Relaxed structures: PbBi2TiO6

One point defect at a time was put into PbBi2TiO6: Bi vacancy (site 1 of 2); Bi vacancy (site 2 of 2); Li interstitial. The perfect cell has 30 atoms. Its lattice was held, and the atoms relaxed.

A neutral Bi vacancy (site 1 of 2) in PbBi2TiO6 (R3), 30-atom cell, spin-polarized, relaxed in PBEsol (VASP):
29
Lattice="-2.938 5.0888 0 -2.938 -5.0888 0 0 0 14.9415" pbc="T T T"
O -3.659 -3.01 0.816
O -1.384 -1.658 0.945
O -3.625 -0.374 0.89
Pb -2.828 1.741 1.538
Bi -2.796 -1.598 2.674
O -1.879 0.432 3.272
O -4.768 1.132 3.38
O -2.637 3.3 3.379
Ti -2.931 -5.048 4.431
Bi -3.028 1.71 4.848
O -1.471 -1.424 5.229
O -3.65 -3.564 5.431
O -4.502 -0.466 5.54
Pb -3.056 -1.776 6.564
O -4.431 -2.333 8.186
O -2.689 -0.008 8.155
O -4.482 2.337 8.212
Ti -2.916 1.645 8.986
Bi -2.864 -1.695 9.738
O -3.715 0.506 10.521
O -1.369 1.6 10.52
O -3.526 3.105 10.576
Pb -5.801 0.039 11.481
Bi -2.858 1.751 12.193
O -4.516 -1.419 13.438
O -2.193 -3.251 13.522
O -1.784 -0.34 13.515
Ti -2.879 -1.659 14.307
Bi -5.803 0.073 14.882

A neutral Bi vacancy (site 2 of 2) in PbBi2TiO6 (R3), 30-atom cell, relaxed in PBEsol (VASP):
29
Lattice="-2.938 5.0888 0 -2.938 -5.0888 0 0 0 14.9415" pbc="T T T"
O -4.004 -2.773 0.751
O -1.473 -2.081 0.751
O -3.337 -0.235 0.751
Pb -2.938 1.696 1.49
Bi -2.938 -1.696 2.287
O -1.649 0.534 3.262
O -4.588 1.161 3.262
O -2.576 3.393 3.262
Ti 0 0 4.127
Bi -2.938 1.696 4.83
O -3.624 -3.758 5.599
O -0.809 -1.259 5.599
O -4.381 -0.071 5.599
Pb -2.938 -1.696 6.582
Bi 0 0 7.32
O -2.347 0.093 8.428
O -4.622 1.986 8.428
O -1.845 3.01 8.428
Ti -2.938 1.696 9.251
Bi -2.938 -1.696 9.998
O -3.812 0.407 10.734
O -1.384 1.584 10.734
O -3.618 3.098 10.734
Pb 0 0 11.898
Bi -2.938 1.696 12.423
O -2.302 -3.172 13.123
O -4.534 -1.51 13.123
O -1.978 -0.407 13.123
Ti -2.938 -1.696 14.002

A neutral Li interstitial in PbBi2TiO6 (R3), 30-atom cell, spin-polarized, relaxed in PBEsol (VASP):
31
Lattice="-2.938 5.0888 0 -2.938 -5.0888 0 0 0 14.9415" pbc="T T T"
O -3.64 -3.051 0.731
O -1.414 -1.627 0.731
O -3.76 -0.411 0.731
Pb -2.938 1.696 1.432
Bi -2.938 -1.696 2.475
O -1.671 0.211 3.288
O -4.858 1.342 3.288
O -2.285 3.537 3.288
Ti 0 0 4.131
Bi -2.938 1.696 4.737
O -4.346 0.125 5.616
O -0.874 1.262 5.616
O -3.594 3.701 5.616
Pb -2.938 -1.696 6.036
Bi 0 0 7.349
O -1.978 0.325 8.605
O -4.606 1.55 8.605
O -2.23 3.213 8.605
Bi -2.938 -1.696 9.234
Ti -2.938 1.696 9.477
O -3.419 0.188 10.879
O -1.391 2.034 10.879
O -4.004 2.867 10.879
Pb 0 0 11.133
Li -2.938 -1.696 11.879
Bi -2.938 1.696 12.491
O -2.404 -3.253 13.307
O -4.553 -1.38 13.307
O -1.857 -0.456 13.307
Ti -2.938 -1.696 14.337
Bi 0 0 14.692
